Relaxed structures: Pd3Sn

In Pd3Sn, one Sn atom in 8 was replaced by Y or Er. All runs used one cell of 32 atoms, in which the atoms and the lattice relaxed.

Pd3Sn (Pm-3m), relaxed in MS1 (VASP):
{"group": "Pm-3m", "cell": {"a": 3.973}, "sites": [["Pd", "3c", 0, 0.5, 0.5], ["Sn", "1a", 0, 0, 0]]}

Pd3Sn (Pm-3m), relaxed in r2SCAN+D3(BJ)-ATM (our DFT code):
{"group": "Pm-3m", "cell": {"a": 3.989}, "sites": [["Pd", "3c", 0, 0.5, 0.5], ["Sn", "1a", 0, 0, 0]]}

Y substituting for Sn in Pd3Sn (Pm-3m), 1 in 8, relaxed in r2SCAN (our DFT code):
{"group": "Pm-3m", "cell": {"a": 8.029}, "sites": [["Pd", "12i", 0, 0.2533, 0.2533], ["Pd", "12j", 0.2511, 0.2511, 0.5], ["Sn", "1b", 0.5, 0.5, 0.5], ["Sn", "3c", 0, 0.5, 0.5], ["Sn", "3d", 0, 0, 0.5], ["Y", "1a", 0, 0, 0]]}

Y substituting for Sn in Pd3Sn (Pm-3m), 1 in 8, relaxed in PBEsol (our DFT code):
{"group": "Pm-3m", "cell": {"a": 7.97}, "sites": [["Pd", "12i", 0, 0.2529, 0.2529], ["Pd", "12j", 0.2511, 0.2511, 0.5], ["Sn", "1b", 0.5, 0.5, 0.5], ["Sn", "3c", 0, 0.5, 0.5], ["Sn", "3d", 0, 0, 0.5], ["Y", "1a", 0, 0, 0]]}

Y substituting for Sn in Pd3Sn (Pm-3m), 1 in 8, relaxed in MS1 (VASP):
{"group": "Pm-3m", "cell": {"a": 7.976}, "sites": [["Pd", "12i", 0, 0.2539, 0.2539], ["Pd", "12j", 0.2513, 0.2513, 0.5], ["Sn", "1b", 0.5, 0.5, 0.5], ["Sn", "3c", 0, 0.5, 0.5], ["Sn", "3d", 0, 0, 0.5], ["Y", "1a", 0, 0, 0]]}

Y substituting for Sn in Pd3Sn (Pm-3m), 1 in 8, relaxed in r2SCAN+D3(BJ)-ATM (our DFT code):
{"group": "Pm-3m", "cell": {"a": 8.003}, "sites": [["Pd", "12i", 0, 0.2532, 0.2532], ["Pd", "12j", 0.2511, 0.2511, 0.5], ["Sn", "1b", 0.5, 0.5, 0.5], ["Sn", "3c", 0, 0.5, 0.5], ["Sn", "3d", 0, 0, 0.5], ["Y", "1a", 0, 0, 0]]}
